Relaxed structures: NbCr2MoN4

In NbCr2MoN4, every Nb atom was replaced by Ti, V, Ru or Ta. Each began in the structure of NbCr2MoN4, and the atoms and the lattice relaxed within its symmetry.

NbCr2MoN4 (Pmm2), relaxed in PBEsol (VASP):
{"group": "Pmm2", "cell": {"a": 2.782, "b": 5.444, "c": 4.807}, "sites": [["Cr", "1a", 0, 0, 0.9948], ["Cr", "1b", 0, 0.5, 0.995], ["Mo", "1c", 0.5, 0, 0.5041], ["N", "2g", 0, 0.2452, 0.3224], ["N", "2h", 0.5, 0.249, 0.8459], ["Nb", "1d", 0.5, 0.5, 0.5027]]}

RuCr2MoN4 (Pmm2), held on the lattice of NbCr2MoN4, relaxed in PBEsol (VASP):
{"group": "Pmm2", "cell": {"a": 2.782, "b": 5.444, "c": 4.807}, "sites": [["Cr", "1a", 0, 0, 0.9895], ["Cr", "1b", 0, 0.5, 0.0102], ["Mo", "1c", 0.5, 0, 0.4876], ["N", "2g", 0, 0.2305, 0.3056], ["N", "2h", 0.5, 0.2442, 0.8471], ["Ru", "1d", 0.5, 0.5, 0.5407]]}
